Relaxed structures: Zr3Zn

In Zr3Zn, every Zr atom was replaced by Nb or Hf. Each began in the structure of Zr3Zn, and the atoms and the lattice relaxed within its symmetry.

Zr3Zn (Pm-3m), relaxed in PBEsol (our DFT code):
{"group": "Pm-3m", "cell": {"a": 4.288}, "sites": [["Zn", "1a", 0, 0, 0], ["Zr", "3c", 0, 0.5, 0.5]]}

Zr3Zn (Pm-3m), relaxed in LDA (VASP):
{"group": "Pm-3m", "cell": {"a": 4.248}, "sites": [["Zn", "1a", 0, 0, 0], ["Zr", "3c", 0, 0.5, 0.5]]}

Zr3Zn (Pm-3m), relaxed in SG4 (VASP):
{"group": "Pm-3m", "cell": {"a": 4.298}, "sites": [["Zn", "1a", 0, 0, 0], ["Zr", "3c", 0, 0.5, 0.5]]}

Zr3Zn (Pm-3m), relaxed in HSE06 (our DFT code):
{"group": "Pm-3m", "cell": {"a": 4.352}, "sites": [["Zn", "1a", 0, 0, 0], ["Zr", "3c", 0, 0.5, 0.5]]}

Zr3Zn (Pm-3m), relaxed in WC (SIESTA):
{"group": "Pm-3m", "cell": {"a": 4.293}, "sites": [["Zn", "1a", 0, 0, 0], ["Zr", "3c", 0, 0.5, 0.5]]}

Nb3Zn (Pm-3m), unstable to distortion according to a learned potential, relaxed in PBEsol (our DFT code):
{"group": "Pm-3m", "cell": {"a": 4.046}, "sites": [["Nb", "3c", 0, 0.5, 0.5], ["Zn", "1a", 0, 0, 0]]}

Nb3Zn (Pm-3m), unstable to distortion according to a learned potential, relaxed in LDA (VASP):
{"group": "Pm-3m", "cell": {"a": 4.012}, "sites": [["Nb", "3c", 0, 0.5, 0.5], ["Zn", "1a", 0, 0, 0]]}

Nb3Zn (Pm-3m), unstable to distortion according to a learned potential, relaxed in SG4 (VASP):
{"group": "Pm-3m", "cell": {"a": 4.046}, "sites": [["Nb", "3c", 0, 0.5, 0.5], ["Zn", "1a", 0, 0, 0]]}

Nb3Zn (Pm-3m), unstable to distortion according to a learned potential, relaxed in HSE06 (our DFT code):
{"group": "Pm-3m", "cell": {"a": 4.078}, "sites": [["Nb", "3c", 0, 0.5, 0.5], ["Zn", "1a", 0, 0, 0]]}

Nb3Zn (Pm-3m), unstable to distortion according to a learned potential, relaxed in WC (SIESTA):
{"group": "Pm-3m", "cell": {"a": 4.06}, "sites": [["Nb", "3c", 0, 0.5, 0.5], ["Zn", "1a", 0, 0, 0]]}

Hf3Zn (Pm-3m), relaxed in PBEsol (our DFT code):
{"group": "Pm-3m", "cell": {"a": 4.25}, "sites": [["Hf", "3c", 0, 0.5, 0.5], ["Zn", "1a", 0, 0, 0]]}

Hf3Zn (Pm-3m), relaxed in LDA (VASP):
{"group": "Pm-3m", "cell": {"a": 4.198}, "sites": [["Hf", "3c", 0, 0.5, 0.5], ["Zn", "1a", 0, 0, 0]]}

Hf3Zn (Pm-3m), relaxed in SG4 (VASP):
{"group": "Pm-3m", "cell": {"a": 4.256}, "sites": [["Hf", "3c", 0, 0.5, 0.5], ["Zn", "1a", 0, 0, 0]]}

Hf3Zn (Pm-3m), relaxed in HSE06 (our DFT code):
{"group": "Pm-3m", "cell": {"a": 4.325}, "sites": [["Hf", "3c", 0, 0.5, 0.5], ["Zn", "1a", 0, 0, 0]]}

Hf3Zn (Pm-3m), relaxed in WC (SIESTA):
{"group": "Pm-3m", "cell": {"a": 4.251}, "sites": [["Hf", "3c", 0, 0.5, 0.5], ["Zn", "1a", 0, 0, 0]]}

Nb3Zn (Pm-3m), held on the lattice of Zr3Zn, relaxed in r2SCAN (our DFT code):
{"group": "Pm-3m", "cell": {"a": 4.342}, "sites": [["Nb", "3c", 0, 0.5, 0.5], ["Zn", "1a", 0, 0, 0]]}

Nb3Zn (Pm-3m), held on the lattice of Zr3Zn, relaxed in PBEsol (our DFT code):
{"group": "Pm-3m", "cell": {"a": 4.288}, "sites": [["Nb", "3c", 0, 0.5, 0.5], ["Zn", "1a", 0, 0, 0]]}

Nb3Zn (Pm-3m), held on the lattice of Zr3Zn, relaxed in LDA (VASP):
{"group": "Pm-3m", "cell": {"a": 4.247}, "sites": [["Nb", "3c", 0, 0.5, 0.5], ["Zn", "1a", 0, 0, 0]]}

Nb3Zn (Pm-3m), held on the lattice of Zr3Zn, relaxed in SG4 (VASP):
{"group": "Pm-3m", "cell": {"a": 4.298}, "sites": [["Nb", "3c", 0, 0.5, 0.5], ["Zn", "1a", 0, 0, 0]]}

Nb3Zn (Pm-3m), held on the lattice of Zr3Zn, relaxed in HSE06 (our DFT code):
{"group": "Pm-3m", "cell": {"a": 4.352}, "sites": [["Nb", "3c", 0, 0.5, 0.5], ["Zn", "1a", 0, 0, 0]]}

Nb3Zn (Pm-3m), held on the lattice of Zr3Zn, relaxed in WC (SIESTA):
{"group": "Pm-3m", "cell": {"a": 4.293}, "sites": [["Nb", "3c", 0, 0.5, 0.5], ["Zn", "1a", 0, 0, 0]]}
